Relaxed structures: Si5C2Ge2Sn

In Si5C2Ge2Sn, every Si atom was replaced by Nb, Hf or Pb. Each began in the structure of Si5C2Ge2Sn, and the atoms and the lattice relaxed within its symmetry.

Nb5C2Ge2Sn (R3m), unstable to distortion according to a learned potential, relaxed in PBEsol (VASP):
{"group": "R3m", "cell": {"a": 3.13, "c": 61.649}, "sites": [["C", "3a", 0, 0, 0.0025], ["C", "3a", 0, 0, 0.1272], ["Ge", "3a", 0, 0, 0.3934], ["Ge", "3a", 0, 0, 0.8517], ["Nb", "3a", 0, 0, 0.095], ["Nb", "3a", 0, 0, 0.3507], ["Nb", "3a", 0, 0, 0.5526], ["Nb", "3a", 0, 0, 0.8087], ["Nb", "3a", 0, 0, 0.9704], ["Sn", "3a", 0, 0, 0.5977]]}

Hf5C2Ge2Sn (R3m), unstable to distortion according to a learned potential, relaxed in PBEsol (VASP):
{"group": "R3m", "cell": {"a": 3.308, "c": 62.854}, "sites": [["C", "3a", 0, 0, 0.8718], ["C", "3a", 0, 0, 0.9968], ["Ge", "3a", 0, 0, 0.1488], ["Ge", "3a", 0, 0, 0.6065], ["Hf", "3a", 0, 0, 0.0295], ["Hf", "3a", 0, 0, 0.1922], ["Hf", "3a", 0, 0, 0.4476], ["Hf", "3a", 0, 0, 0.65], ["Hf", "3a", 0, 0, 0.9048], ["Sn", "3a", 0, 0, 0.402]]}

Pb5C2Ge2Sn (R3m), unstable to distortion according to a learned potential, relaxed in PBEsol (VASP):
{"group": "R3m", "cell": {"a": 3.553, "c": 68.126}, "sites": [["C", "3a", 0, 0, 0.8699], ["C", "3a", 0, 0, 0.9968], ["Ge", "3a", 0, 0, 0.1483], ["Ge", "3a", 0, 0, 0.6083], ["Pb", "3a", 0, 0, 0.0301], ["Pb", "3a", 0, 0, 0.1907], ["Pb", "3a", 0, 0, 0.4495], ["Pb", "3a", 0, 0, 0.6501], ["Pb", "3a", 0, 0, 0.9041], ["Sn", "3a", 0, 0, 0.4023]]}
